Relaxed structures: VNbSe4

One point defect at a time was put into VNbSe4: V vacancy; Se vacancy (next to 3 V); Nb vacancy. The perfect cell has 24 atoms. Its lattice was held, and the atoms relaxed.

A neutral V vacancy in VNbSe4 (P-6m2), 24-atom cell, spin-polarized, relaxed in PBE+D3(BJ) (VASP):
{"group": "P-6m2", "cell": {"a": 6.744, "c": 11.999}, "sites": [["Nb", "1b", 0, 0, 0.5], ["Nb", "3k", 0.0106, 0.5053, 0.5], ["Se", "2h", "1/3", "2/3", 0.3522], ["Se", "2i", "2/3", "1/3", 0.128], ["Se", "6n", 0.1685, 0.3371, 0.1267], ["Se", "6n", 0.3349, 0.1674, 0.3601], ["V", "3j", 0.0081, 0.504, 0]]}

A neutral Se vacancy (next to 3 V) in VNbSe4 (P-6m2), 24-atom cell, spin-polarized, relaxed in PBE+D3(BJ) (VASP):
{"group": "P3m1", "cell": {"a": 6.744, "c": 11.999}, "sites": [["Nb", "1b", "1/3", "2/3", 0.5015], ["Nb", "3d", 0.3261, 0.1631, 0.5021], ["Se", "1a", 0, 0, 0.0709], ["Se", "1c", "2/3", "1/3", 0.3643], ["Se", "1c", "2/3", "1/3", 0.6407], ["Se", "3d", 0.002, 0.501, 0.1395], ["Se", "3d", 0.003, 0.5015, 0.8677], ["Se", "3d", 0.1666, 0.3332, 0.3594], ["Se", "3d", 0.167, 0.3339, 0.6444], ["V", "1b", "1/3", "2/3", 0.0031], ["V", "3d", 0.3875, 0.1937, 0.0035]]}
